Relaxed structures: PtSe

In PtSe, every Pt atom was replaced by Ni, Pd or Sn. Each began in the structure of PtSe, and the atoms and the lattice relaxed within its symmetry.

PtSe (P42/mmc), relaxed in LDA (VASP):
{"group": "P4_2/mmc", "cell": {"a": 3.623, "c": 6.386}, "sites": [["Pt", "2c", 0, 0.5, 0], ["Se", "2e", 0, 0, 0.25]]}

PtSe (P42/mmc), relaxed in r2SCAN+rVV10 (VASP):
{"group": "P4_2/mmc", "cell": {"a": 3.648, "c": 6.444}, "sites": [["Pt", "2c", 0, 0.5, 0], ["Se", "2e", 0, 0, 0.25]]}

NiSe (P42/mmc), relaxed in r2SCAN (our DFT code):
{"group": "P4_2/mmc", "cell": {"a": 3.494, "c": 6.068}, "sites": [["Ni", "2c", 0, 0.5, 0], ["Se", "2e", 0, 0, 0.25]]}

NiSe (P42/mmc), relaxed in PBEsol (our DFT code):
{"group": "P4_2/mmc", "cell": {"a": 3.484, "c": 5.974}, "sites": [["Ni", "2c", 0, 0.5, 0], ["Se", "2e", 0, 0, 0.25]]}

NiSe (P42/mmc), relaxed in LDA (VASP):
{"group": "P4_2/mmc", "cell": {"a": 3.454, "c": 5.927}, "sites": [["Ni", "2c", 0, 0.5, 0], ["Se", "2e", 0, 0, 0.25]]}

NiSe (P42/mmc), relaxed in r2SCAN+rVV10 (VASP):
{"group": "P4_2/mmc", "cell": {"a": 3.472, "c": 6.077}, "sites": [["Ni", "2c", 0, 0.5, 0], ["Se", "2e", 0, 0, 0.25]]}

PdSe (P42/mmc), relaxed in LDA (VASP):
{"group": "P4_2/mmc", "cell": {"a": 3.609, "c": 6.405}, "sites": [["Pd", "2c", 0, 0.5, 0], ["Se", "2e", 0, 0, 0.25]]}

PdSe (P42/mmc), relaxed in r2SCAN+rVV10 (VASP):
{"group": "P4_2/mmc", "cell": {"a": 3.644, "c": 6.501}, "sites": [["Pd", "2c", 0, 0.5, 0], ["Se", "2e", 0, 0, 0.25]]}

SnSe (P42/mmc), unstable to distortion according to a learned potential, relaxed in r2SCAN (our DFT code):
{"group": "P4_2/mmc", "cell": {"a": 3.84, "c": 8.194}, "sites": [["Se", "2e", 0, 0, 0.25], ["Sn", "2c", 0, 0.5, 0]]}

SnSe (P42/mmc), unstable to distortion according to a learned potential, relaxed in PBEsol (our DFT code):
{"group": "P4_2/mmc", "cell": {"a": 3.775, "c": 8.191}, "sites": [["Se", "2e", 0, 0, 0.25], ["Sn", "2c", 0, 0.5, 0]]}

SnSe (P42/mmc), unstable to distortion according to a learned potential, relaxed in LDA (VASP):
{"group": "P4_2/mmc", "cell": {"a": 3.73, "c": 8.158}, "sites": [["Se", "2e", 0, 0, 0.25], ["Sn", "2c", 0, 0.5, 0]]}

SnSe (P42/mmc), unstable to distortion according to a learned potential, relaxed in r2SCAN+rVV10 (VASP):
{"group": "P4_2/mmc", "cell": {"a": 3.781, "c": 8.201}, "sites": [["Se", "2e", 0, 0, 0.25], ["Sn", "2c", 0, 0.5, 0]]}

SnSe (P42/mmc), held on the lattice of PtSe, relaxed in r2SCAN (our DFT code):
{"group": "P4_2/mmc", "cell": {"a": 3.667, "c": 6.437}, "sites": [["Se", "2e", 0, 0, 0.25], ["Sn", "2c", 0, 0.5, 0]]}

SnSe (P42/mmc), held on the lattice of PtSe, relaxed in PBEsol (our DFT code):
{"group": "P4_2/mmc", "cell": {"a": 3.65, "c": 6.392}, "sites": [["Se", "2e", 0, 0, 0.25], ["Sn", "2c", 0, 0.5, 0]]}

SnSe (P42/mmc), held on the lattice of PtSe, relaxed in LDA (VASP):
{"group": "P4_2/mmc", "cell": {"a": 3.623, "c": 6.386}, "sites": [["Se", "2e", 0, 0, 0.25], ["Sn", "2c", 0, 0.5, 0]]}

SnSe (P42/mmc), held on the lattice of PtSe, relaxed in r2SCAN+rVV10 (VASP):
{"group": "P4_2/mmc", "cell": {"a": 3.648, "c": 6.444}, "sites": [["Se", "2e", 0, 0, 0.25], ["Sn", "2c", 0, 0.5, 0]]}
